YSc2Al2N5 (R3m)

This crystal was derived from YSc2In2N5 (R3m; itself made from ScN by substitution) by replacing In by Al.

The DFT code relaxed the cell in PBE, with the DFT code's soft PAW datasets, plane waves to 420 eV, Gaussian smearing of 0.02 eV. That geometry also served for the hybrid HSEsol. A copy was also relaxed with the machine-learned potential PET-OMat-S and r2SCAN.

Computing times, on virtual CPUs of a shared Intel Xeon (Granite Rapids) server
Method | k-points | One run
PBE | 9×9×9 | 1.8 min on 1 CPU
r2SCAN | 9×9×9 | 98 s on 1 CPU
HSEsol | 5×5×5 | 3.6 min on 2 CPUs
PET-OMat-S | n/a | under 1 s on 1 CPU
One run is the wall time to compute the 10-atom cell from scratch, at fixed geometry with those k-points, plus any analysis of its bands, orbitals and charges, which differs between methods.

The HSEsol k-mesh misses a band edge, which was reached by a step of 0.38 eV along the PBE bands.

data_YSc2Al2N5
_symmetry_space_group_name_H-M 'R3m'
_symmetry_Int_Tables_number 160
_cell_length_a 3.147
_cell_length_b 3.147
_cell_length_c 38.159
_cell_angle_alpha 90
_cell_angle_beta 90
_cell_angle_gamma 120
loop_
_atom_site_label
_atom_site_fract_x
_atom_site_fract_y
_atom_site_fract_z
N1 0 0 0.2946
N2 0 0 0.9019
N3 0 0 0.5
N4 0 0 0.1075
N5 0 0 0.6965
Sc1 0 0 0.9953
Sc2 0 0 0.2008
Y1 0 0 0.402
Al1 0 0 0.5981
Al2 0 0 0.8034

Y has 6 N at 2.34 to 2.35 Å; Sc has 6 N at 2.23 to 2.24 Å; Al has 6 N at 2.13 to 2.15 Å.

At 0 K, PBE finds no imaginary vibration at the zone centre.

Property | PBE | HSEsol | PET-OMat-S | r2SCAN
Band gap (eV) | 0.38 | 1.29 | n/a | 0.71
Formation energy (eV/atom) | −1.427 | n/a | −1.511 | −1.687
Volume per atom (Å³) | 10.91 | n/a | 10.91 | 10.75
Bulk modulus (GPa) | n/a | n/a | 198 | n/a
Harmonic-mean electron mass (m_e) | 0.326 | n/a | n/a | 0.351
Harmonic-mean hole mass (m_e) | 0.43 | n/a | n/a | 0.45

In PBE the gap is indirect; the valence edge is mainly N p; the conduction edge is mainly Sc d and Y d.